Relaxed structures: Ge3Si3N8

In Ge3Si3N8, one Ge atom in 6 (site 2 of 3) was replaced by Ga or Sb. All runs used one cell of 28 atoms, in which the atoms and the lattice relaxed.

Ge3Si3N8 (Cc), relaxed in PBE (VASP):
{"group": "Cc", "cell": {"a": 8.048, "b": 13.896, "c": 5.827, "beta": 90.83}, "sites": [["Ge", "4a", 0.2919, 0.4566, 0.5131], ["Ge", "4a", 0.3283, 0.2443, 0.3031], ["Ge", "4a", 0.4681, 0.0404, 0.305], ["N", "4a", 0.0076, 0.0024, 0.509], ["N", "4a", 0.0112, 0.3318, 0.8699], ["N", "4a", 0.149, 0.1596, 0.7683], ["N", "4a", 0.1595, 0.1522, 0.2654], ["N", "4a", 0.1783, 0.492, 0.2542], ["N", "4a", 0.2804, 0.3244, 0.5452], ["N", "4a", 0.3556, 0.3063, 0.0192], ["N", "4a", 0.3577, 0.0275, 0.0264], ["Si", "4a", 0.0428, 0.1269, 0.5095], ["Si", "4a", 0.1657, 0.0837, 0.0101], ["Si", "4a", 0.2041, 0.2825, 0.8055]]}

Ga substituting for Ge (site 2 of 3) in Ge3Si3N8 (Cc), 1 in 6, spin-polarized, relaxed in PBE (VASP):
28
Lattice="0.0438 0.0009 5.8064 4.0273 -6.9796 0.0291 4.0656 7.0018 0.0308" pbc="T T T"
Si 3.703 -5.194 0.087
Si 6.762 -1.143 0.119
Ge 1.718 -0.642 0.068
N 8.059 0.054 0.113
N 5.198 -4.25 0.151
N 5.235 -0.344 0.201
N 1.755 -2.483 0.281
N 2.636 0.117 1.441
N 2.852 -4.753 1.59
N 6.808 -2.104 1.594
Ge 5.443 -3.378 1.804
Si 2.399 -3.045 1.801
Ge 4.311 -0.538 1.795
N 3.953 -2.324 2.156
N 8.006 -0.034 3.014
Ga 1.69 0.649 2.978
Si 6.755 1.172 3.014
Si 3.735 5.217 2.995
N 5.197 0.419 3.091
N 5.244 4.28 3.06
N 1.821 2.53 3.183
N 2.669 -0.15 4.391
N 6.834 2.129 4.503
N 2.91 4.774 4.507
Ge 4.325 0.56 4.714
Si 2.429 3.071 4.695
Ge 5.465 3.402 4.708
N 3.982 2.35 5.083

Sb substituting for Ge (site 2 of 3) in Ge3Si3N8 (Cc), 1 in 6, spin-polarized, relaxed in PBE (VASP):
28
Lattice="0.0976 -0.0196 5.8178 3.9463 -7.0219 0.0912 4.1827 7.1588 0.0426" pbc="T T T"
Si 3.659 -5.243 0.094
N 5.157 -4.251 0.143
Ge 1.711 -0.664 0.149
Si 6.794 -1.018 0.181
N 1.752 -2.507 0.316
N 5.258 -0.225 0.307
N 2.838 -4.795 1.629
N 6.817 -2.06 1.602
N 2.603 0.09 1.554
Ge 5.468 -3.335 1.787
Si 2.407 -3.075 1.837
Ge 4.318 -0.519 1.891
N 3.964 -2.332 2.185
N 7.879 -0.054 2.97
Si 6.745 1.244 3.032
Si 3.794 5.258 2.977
N 5.17 0.533 3.149
N 2.242 2.73 3.086
N 5.356 4.4 3.11
Sb 1.599 0.746 3.161
N 2.808 -0.202 4.507
N 6.92 2.201 4.539
N 3.015 4.897 4.531
Si 2.584 3.204 4.715
Ge 4.41 0.669 4.832
Ge 5.577 3.511 4.771
N 4.093 2.466 5.195
N 8.21 0.143 5.943
